Relaxed structures: SnSSe

Biaxial strain was applied to SnSSe in the (100) plane. Positive strain is tensile. Indices refer to the conventional cell of the ordered crystal (Cm). The atoms and the rest of the lattice relaxed, so that the only stress is the imposed one.

SnSSe (Cm), -2.4% biaxial strain in the (100) plane, relaxed in PBE+D3(BJ) (VASP):
{"group": "Cm", "cell": {"a": 13.839, "b": 3.668, "c": 8.544, "beta": 102.56}, "sites": [["S", "2a", 0.1982, 0.5, 0.6408], ["S", "2a", 0.3061, 0, 0.3573], ["S", "2a", 0.4677, 0.5, 0.6877], ["Se", "2a", 0.0266, 0, 0.3223], ["Se", "2a", 0.1438, 0.5, 0.0096], ["Se", "2a", 0.3547, 0, 0.9852], ["Sn", "2a", 0.1708, 0.5, 0.334], ["Sn", "2a", 0.3328, 0, 0.6647], ["Sn", "2a", 0.4992, 0.5, 0.9985]]}

SnSSe (Cm), -1.2% biaxial strain in the (100) plane, relaxed in PBE+D3(BJ) (VASP):
{"group": "Cm", "cell": {"a": 13.712, "b": 3.713, "c": 8.65, "beta": 103.05}, "sites": [["S", "2a", 0.1978, 0.5, 0.6388], ["S", "2a", 0.3063, 0, 0.3599], ["S", "2a", 0.4686, 0.5, 0.6899], ["Se", "2a", 0.0254, 0, 0.3191], ["Se", "2a", 0.1448, 0.5, 0.0132], ["Se", "2a", 0.3543, 0, 0.9819], ["Sn", "2a", 0.1703, 0.5, 0.3349], ["Sn", "2a", 0.333, 0, 0.6643], ["Sn", "2a", 0.4994, 0.5, 0.998]]}

SnSSe (Cm), +1.2% biaxial strain in the (100) plane, relaxed in PBE+D3(BJ) (VASP):
{"group": "Cm", "cell": {"a": 13.465, "b": 3.804, "c": 8.86, "beta": 104.22}, "sites": [["S", "2a", 0.1967, 0.5, 0.634], ["S", "2a", 0.307, 0, 0.3656], ["S", "2a", 0.4709, 0.5, 0.6952], ["Se", "2a", 0.0226, 0, 0.3125], ["Se", "2a", 0.1471, 0.5, 0.021], ["Se", "2a", 0.353, 0, 0.9746], ["Sn", "2a", 0.1693, 0.5, 0.3364], ["Sn", "2a", 0.3336, 0, 0.6635], ["Sn", "2a", 0.4999, 0.5, 0.9973]]}

SnSSe (Cm), +2.4% biaxial strain in the (100) plane, relaxed in PBE+D3(BJ) (VASP):
{"group": "Cm", "cell": {"a": 13.347, "b": 3.849, "c": 8.965, "beta": 104.94}, "sites": [["S", "2a", 0.196, 0.5, 0.6313], ["S", "2a", 0.3075, 0, 0.3689], ["S", "2a", 0.4723, 0.5, 0.6982], ["Se", "2a", 0.0209, 0, 0.3087], ["Se", "2a", 0.1484, 0.5, 0.0254], ["Se", "2a", 0.3522, 0, 0.9704], ["Sn", "2a", 0.0001, 0, 0.9968], ["Sn", "2a", 0.1686, 0.5, 0.3372], ["Sn", "2a", 0.3339, 0, 0.6631]]}

SnSSe (Cm), +2.4% biaxial strain in the (100) plane, other dimensions held, relaxed in PBE+D3(BJ) (VASP):
{"group": "Cm", "cell": {"a": 13.611, "b": 3.849, "c": 8.965, "beta": 103.94}, "sites": [["S", "2a", 0.1982, 0.5, 0.6326], ["S", "2a", 0.3055, 0, 0.3673], ["S", "2a", 0.4693, 0.5, 0.6966], ["Se", "2a", 0.024, 0, 0.3107], ["Se", "2a", 0.1458, 0.5, 0.0229], ["Se", "2a", 0.3545, 0, 0.9727], ["Sn", "2a", 0.1692, 0.5, 0.3371], ["Sn", "2a", 0.3335, 0, 0.6632], ["Sn", "2a", 0.4999, 0.5, 0.9968]]}
